Computed properties of GeMoS2Se2 (Cm)

This crystal was derived from SnMoS2Se2 (Cm; itself made from MoSe2 by substitution) by replacing Sn by Ge.

The geometry is from rev-vdW-DF2 (VASP, 500 eV cutoff) under symmetry constraints.

Computing times, on virtual CPUs of a shared server
Method | k-points | One run
rev-vdW-DF2 (VASP) | 11×6×11 | 2.2 min on 4 CPUs
One run is the wall time to compute the 6-atom cell from scratch, at fixed geometry with those k-points, plus any analysis of its bands, orbitals and charges, which differs between methods.

The density of states is a broadened average over interpolated bands, and can be 20% or more from the value at the Fermi level itself. The formation energy's elemental references include the S8 molecule.

Property | rev-vdW-DF2
Formation energy (eV/atom) | −0.324
Volume per atom (Å³) | 21.03
Density of states at E_F (states/eV per atom) | 0.38

It has no band gap in rev-vdW-DF2, and the states at the Fermi level are mainly Mo d, Se p and S p. Local-orbital LDA in the program SIESTA has no result, as it relaxes the crystal to another structure.

data_GeMoS2Se2
_symmetry_space_group_name_H-M 'Cm'
_symmetry_Int_Tables_number 8
_cell_length_a 12.123
_cell_length_b 3.315
_cell_length_c 6.291
_cell_angle_alpha 90
_cell_angle_beta 93.62
_cell_angle_gamma 90
loop_
_atom_site_label
_atom_site_fract_x
_atom_site_fract_y
_atom_site_fract_z
S1 0.3541 0 0.7609
S2 0.6042 0 0.8427
Se1 0.8804 0 0.2921
Se2 0.1479 0 0.4182
Mo1 0.9803 0 0.663
Ge1 0.5322 0 0.1894